AgCuCdSnSe3S (P1)

AgCuCdSnSe3S was modelled from AgCuCdSnSe4 (I-4) by replacing 25% of the Se by S in an ordered pattern.

r2SCAN: meta-GGA DFT (our DFT code), gave the structure
HSE06: hybrid DFT (our DFT code), relaxed for itself
PBEsol: plane-wave DFT (our DFT code), relaxed for itself

Computing times, on virtual CPUs of a shared AMD EPYC server
Method | k-points | One run
r2SCAN (our DFT code) | 6×6×6 | 4.4 min on 1 CPU
PBEsol (our DFT code) | 6×6×6 | 3.3 min on 1 CPU
sX-LDA (VASP) | 3×3×3 | not given
HSE06 (our DFT code) | 3×3×3 | 2.7 min on 1 CPU
One run is the wall time to compute the 8-atom cell from scratch, at fixed geometry with those k-points, plus any analysis of its bands, orbitals and charges, which differs between methods. Semilocal runs correct the energies, forces and stresses of sX-LDA (VASP) and HSE06 (our DFT code) for a coarse k-mesh, and a single run's time leaves them out.

The formation energy's elemental references include the S8 molecule. The HSE06 k-mesh is coarse, which can put its gap about 0.1 eV off.

data_AgCuCdSnSe3S
_symmetry_space_group_name_H-M 'P1'
_symmetry_Int_Tables_number 1
_cell_length_a 5.785
_cell_length_b 5.795
_cell_length_c 7.276
_cell_angle_alpha 113.32
_cell_angle_beta 112.86
_cell_angle_gamma 90.69
loop_
_atom_site_label
_atom_site_fract_x
_atom_site_fract_y
_atom_site_fract_z
Cu1 0.7273 0.2343 0.4863
S1 0.3951 0.8914 0.2736
Se1 0.631 0.6107 0.7302
Se2 0.8726 0.3703 0.2635
Se3 0.0972 0.1292 0.7286
Ag1 0.0277 0.9967 0.0137
Cd1 0.4972 0.512 0.0044
Sn1 0.2518 0.7554 0.4997

Property | r2SCAN | HSE06 | PBEsol
Band gap (eV) | 0.11 | 0.85 | 0.00
Formation energy (eV/atom) | −0.442 | −0.470 | −0.328
Volume per atom (Å³) | 25.30 | 25.62 | 24.62
Bulk modulus (GPa) | n/a | n/a | 60
Harmonic-mean electron mass (m_e) | n/a | 0.105 | n/a
Harmonic-mean hole mass (m_e) | n/a | 0.26 | n/a

The r2SCAN gap is so narrow that the bands may be crossed or inverted.

At 0 K, r2SCAN finds no imaginary vibration at the zone centre.